Relaxed structures: Rb2KAu3Bi2

In Rb2KAu3Bi2, every Au atom was replaced by Cu, Ag or Hg. Each began in the structure of Rb2KAu3Bi2, and the atoms and the lattice relaxed within its symmetry.

Rb2KAu3Bi2 (R-3m), relaxed in r2SCAN (VASP):
{"group": "R-3m", "cell": {"a": 6.485, "c": 22.263}, "sites": [["Au", "9d", 0, 0.5, 0.5], ["Bi", "6c", 0, 0, 0.258], ["K", "3a", 0, 0, 0], ["Rb", "6c", 0, 0, 0.4216]]}

Rb2KAu3Bi2 (R-3m), relaxed in SOGGA (VASP):
{"group": "R-3m", "cell": {"a": 6.273, "c": 22.172}, "sites": [["Au", "9d", 0, 0.5, 0.5], ["Bi", "6c", 0, 0, 0.2601], ["K", "3a", 0, 0, 0], ["Rb", "6c", 0, 0, 0.4215]]}

Rb2KCu3Bi2 (R-3m), unstable to distortion according to a learned potential, relaxed in r2SCAN (VASP):
{"group": "R-3m", "cell": {"a": 6.299, "c": 22.162}, "sites": [["Bi", "6c", 0, 0, 0.2504], ["Cu", "9d", 0, 0.5, 0.5], ["K", "3a", 0, 0, 0], ["Rb", "6c", 0, 0, 0.4171]]}

Rb2KCu3Bi2 (R-3m), unstable to distortion according to a learned potential, relaxed in PBEsol (VASP):
{"group": "R-3m", "cell": {"a": 6.19, "c": 21.997}, "sites": [["Bi", "6c", 0, 0, 0.2519], ["Cu", "9d", 0, 0.5, 0.5], ["K", "3a", 0, 0, 0], ["Rb", "6c", 0, 0, 0.4175]]}

Rb2KCu3Bi2 (R-3m), unstable to distortion according to a learned potential, relaxed in SOGGA (VASP):
{"group": "R-3m", "cell": {"a": 6.145, "c": 21.941}, "sites": [["Bi", "6c", 0, 0, 0.2525], ["Cu", "9d", 0, 0.5, 0.5], ["K", "3a", 0, 0, 0], ["Rb", "6c", 0, 0, 0.4179]]}

Rb2KAg3Bi2 (R-3m), relaxed in PBEsol (VASP):
{"group": "R-3m", "cell": {"a": 6.307, "c": 22.953}, "sites": [["Ag", "9d", 0, 0.5, 0.5], ["Bi", "6c", 0, 0, 0.2583], ["K", "3a", 0, 0, 0], ["Rb", "6c", 0, 0, 0.4162]]}

Rb2KAg3Bi2 (R-3m), relaxed in SOGGA (VASP):
{"group": "R-3m", "cell": {"a": 6.268, "c": 22.87}, "sites": [["Ag", "9d", 0, 0.5, 0.5], ["Bi", "6c", 0, 0, 0.2587], ["K", "3a", 0, 0, 0], ["Rb", "6c", 0, 0, 0.4165]]}

Rb2KHg3Bi2 (R-3m), held on the lattice of Rb2KAu3Bi2, relaxed in r2SCAN (VASP):
{"group": "R-3m", "cell": {"a": 6.488, "c": 22.258}, "sites": [["Bi", "6c", 0, 0, 0.2762], ["Hg", "9d", 0, 0.5, 0.5], ["K", "3a", 0, 0, 0], ["Rb", "6c", 0, 0, 0.4243]]}

Rb2KHg3Bi2 (R-3m), held on the lattice of Rb2KAu3Bi2, relaxed in PBEsol (VASP):
{"group": "R-3m", "cell": {"a": 6.34, "c": 22.18}, "sites": [["Bi", "6c", 0, 0, 0.2759], ["Hg", "9d", 0, 0.5, 0.5], ["K", "3a", 0, 0, 0], ["Rb", "6c", 0, 0, 0.4237]]}

Rb2KHg3Bi2 (R-3m), held on the lattice of Rb2KAu3Bi2, relaxed in SOGGA (VASP):
{"group": "R-3m", "cell": {"a": 6.28, "c": 22.157}, "sites": [["Bi", "6c", 0, 0, 0.2758], ["Hg", "9d", 0, 0.5, 0.5], ["K", "3a", 0, 0, 0], ["Rb", "6c", 0, 0, 0.4235]]}
